Relaxed structures: Cu3Ge

Biaxial strain was applied to Cu3Ge in the (001) plane. Positive strain is tensile. The atoms and the rest of the lattice relaxed, so that the only stress is the imposed one.

Cu3Ge (Pmmn), relaxed in r2SCAN+SOC:
{"group": "Pmmn", "origin": 2, "cell": {"a": 4.177, "b": 5.243, "c": 4.522}, "sites": [["Cu", "2a", 0.25, 0.25, 0.1645], ["Cu", "4e", 0.25, 0.0014, 0.6639], ["Ge", "2b", 0.25, 0.75, 0.1762]]}

Cu3Ge (Pmmn), -1.5% biaxial strain in the (001) plane, relaxed in r2SCAN:
{"group": "Pmmn", "origin": 2, "cell": {"a": 4.115, "b": 5.163, "c": 4.605}, "sites": [["Cu", "2a", 0.25, 0.25, 0.1623], ["Cu", "4e", 0.25, 0.0014, 0.6616], ["Ge", "2b", 0.25, 0.75, 0.1735]]}

Cu3Ge (Pmmn), -1.5% biaxial strain in the (001) plane, relaxed in PBEsol:
{"group": "Pmmn", "origin": 2, "cell": {"a": 4.102, "b": 5.13, "c": 4.591}, "sites": [["Cu", "2a", 0.25, 0.25, 0.1643], ["Cu", "4e", 0.25, 0.0015, 0.6615], ["Ge", "2b", 0.25, 0.75, 0.1706]]}

Cu3Ge (Pmmn), -1.5% biaxial strain in the (001) plane, relaxed in r2SCAN+SOC:
{"group": "Pmmn", "origin": 2, "cell": {"a": 4.114, "b": 5.164, "c": 4.606}, "sites": [["Cu", "2a", 0.25, 0.25, 0.1622], ["Cu", "4e", 0.25, 0.0014, 0.6616], ["Ge", "2b", 0.25, 0.75, 0.1736]]}

Cu3Ge (Pmmn), -1.5% biaxial strain in the (001) plane, relaxed in HSE06:
{"group": "Pmmn", "origin": 2, "cell": {"a": 4.153, "b": 5.207, "c": 4.653}, "sites": [["Cu", "2a", 0.25, 0.25, 0.1587], ["Cu", "4e", 0.25, 0.0017, 0.6623], ["Ge", "2b", 0.25, 0.75, 0.1761]]}

Cu3Ge (Pmmn), -0.75% biaxial strain in the (001) plane, relaxed in r2SCAN:
{"group": "Pmmn", "origin": 2, "cell": {"a": 4.147, "b": 5.202, "c": 4.563}, "sites": [["Cu", "2a", 0.25, 0.25, 0.1634], ["Cu", "4e", 0.25, 0.0014, 0.6627], ["Ge", "2b", 0.25, 0.75, 0.1748]]}

Cu3Ge (Pmmn), -0.75% biaxial strain in the (001) plane, relaxed in PBEsol:
{"group": "Pmmn", "origin": 2, "cell": {"a": 4.133, "b": 5.169, "c": 4.549}, "sites": [["Cu", "2a", 0.25, 0.25, 0.1652], ["Cu", "4e", 0.25, 0.0015, 0.6624], ["Ge", "2b", 0.25, 0.75, 0.1718]]}

Cu3Ge (Pmmn), -0.75% biaxial strain in the (001) plane, relaxed in r2SCAN+SOC:
{"group": "Pmmn", "origin": 2, "cell": {"a": 4.146, "b": 5.203, "c": 4.563}, "sites": [["Cu", "2a", 0.25, 0.25, 0.1633], ["Cu", "4e", 0.25, 0.0014, 0.6626], ["Ge", "2b", 0.25, 0.75, 0.1748]]}

Cu3Ge (Pmmn), -0.75% biaxial strain in the (001) plane, relaxed in HSE06:
{"group": "Pmmn", "origin": 2, "cell": {"a": 4.184, "b": 5.247, "c": 4.614}, "sites": [["Cu", "2a", 0.25, 0.25, 0.1604], ["Cu", "4e", 0.25, 0.0015, 0.6636], ["Ge", "2b", 0.25, 0.75, 0.177]]}

Cu3Ge (Pmmn), +0.75% biaxial strain in the (001) plane, relaxed in r2SCAN:
{"group": "Pmmn", "origin": 2, "cell": {"a": 4.209, "b": 5.281, "c": 4.482}, "sites": [["Cu", "2a", 0.25, 0.25, 0.1658], ["Cu", "4e", 0.25, 0.0013, 0.6651], ["Ge", "2b", 0.25, 0.75, 0.1774]]}

Cu3Ge (Pmmn), +0.75% biaxial strain in the (001) plane, relaxed in PBEsol:
{"group": "Pmmn", "origin": 2, "cell": {"a": 4.196, "b": 5.247, "c": 4.469}, "sites": [["Cu", "2a", 0.25, 0.25, 0.1669], ["Cu", "4e", 0.25, 0.0014, 0.6646], ["Ge", "2b", 0.25, 0.75, 0.1747]]}

Cu3Ge (Pmmn), +0.75% biaxial strain in the (001) plane, relaxed in r2SCAN+SOC:
{"group": "Pmmn", "origin": 2, "cell": {"a": 4.208, "b": 5.281, "c": 4.482}, "sites": [["Cu", "2a", 0.25, 0.25, 0.1657], ["Cu", "4e", 0.25, 0.0014, 0.6651], ["Ge", "2b", 0.25, 0.75, 0.1774]]}

Cu3Ge (Pmmn), +0.75% biaxial strain in the (001) plane, relaxed in HSE06:
{"group": "Pmmn", "origin": 2, "cell": {"a": 4.248, "b": 5.326, "c": 4.544}, "sites": [["Cu", "2a", 0.25, 0.25, 0.1629], ["Cu", "4e", 0.25, 0.0011, 0.6659], ["Ge", "2b", 0.25, 0.75, 0.1794]]}

Cu3Ge (Pmmn), +1.5% biaxial strain in the (001) plane, relaxed in r2SCAN:
{"group": "Pmmn", "origin": 2, "cell": {"a": 4.241, "b": 5.32, "c": 4.446}, "sites": [["Cu", "2a", 0.25, 0.25, 0.1667], ["Cu", "4e", 0.25, 0.0012, 0.6661], ["Ge", "2b", 0.25, 0.75, 0.1783]]}

Cu3Ge (Pmmn), +1.5% biaxial strain in the (001) plane, relaxed in PBEsol:
{"group": "Pmmn", "origin": 2, "cell": {"a": 4.227, "b": 5.286, "c": 4.433}, "sites": [["Cu", "2a", 0.25, 0.25, 0.1677], ["Cu", "4e", 0.25, 0.0013, 0.6655], ["Ge", "2b", 0.25, 0.75, 0.1756]]}

Cu3Ge (Pmmn), +1.5% biaxial strain in the (001) plane, relaxed in r2SCAN+SOC:
{"group": "Pmmn", "origin": 2, "cell": {"a": 4.24, "b": 5.321, "c": 4.447}, "sites": [["Cu", "2a", 0.25, 0.25, 0.1666], ["Cu", "4e", 0.25, 0.0012, 0.666], ["Ge", "2b", 0.25, 0.75, 0.1783]]}

Cu3Ge (Pmmn), +1.5% biaxial strain in the (001) plane, relaxed in HSE06:
{"group": "Pmmn", "origin": 2, "cell": {"a": 4.279, "b": 5.365, "c": 4.51}, "sites": [["Cu", "2a", 0.25, 0.25, 0.1642], ["Cu", "4e", 0.25, 0.0009, 0.6672], ["Ge", "2b", 0.25, 0.75, 0.1808]]}

Cu3Ge (Pmmn), +1.5% biaxial strain in the (001) plane, other dimensions held, relaxed in r2SCAN:
{"group": "Pmmn", "origin": 2, "cell": {"a": 4.241, "b": 5.32, "c": 4.521}, "sites": [["Cu", "2a", 0.25, 0.25, 0.1654], ["Cu", "4e", 0.25, 0.0015, 0.6645], ["Ge", "2b", 0.25, 0.75, 0.1777]]}

Cu3Ge (Pmmn), +1.5% biaxial strain in the (001) plane, other dimensions held, relaxed in PBEsol:
{"group": "Pmmn", "origin": 2, "cell": {"a": 4.227, "b": 5.286, "c": 4.508}, "sites": [["Cu", "2a", 0.25, 0.25, 0.1669], ["Cu", "4e", 0.25, 0.0016, 0.664], ["Ge", "2b", 0.25, 0.75, 0.1746]]}

Cu3Ge (Pmmn), +1.5% biaxial strain in the (001) plane, other dimensions held, relaxed in r2SCAN+SOC:
{"group": "Pmmn", "origin": 2, "cell": {"a": 4.24, "b": 5.321, "c": 4.522}, "sites": [["Cu", "2a", 0.25, 0.25, 0.1654], ["Cu", "4e", 0.25, 0.0015, 0.6645], ["Ge", "2b", 0.25, 0.75, 0.1777]]}

Cu3Ge (Pmmn), +1.5% biaxial strain in the (001) plane, other dimensions held, relaxed in HSE06:
{"group": "Pmmn", "origin": 2, "cell": {"a": 4.279, "b": 5.365, "c": 4.578}, "sites": [["Cu", "2a", 0.25, 0.25, 0.1624], ["Cu", "4e", 0.25, 0.0012, 0.6656], ["Ge", "2b", 0.25, 0.75, 0.1798]]}
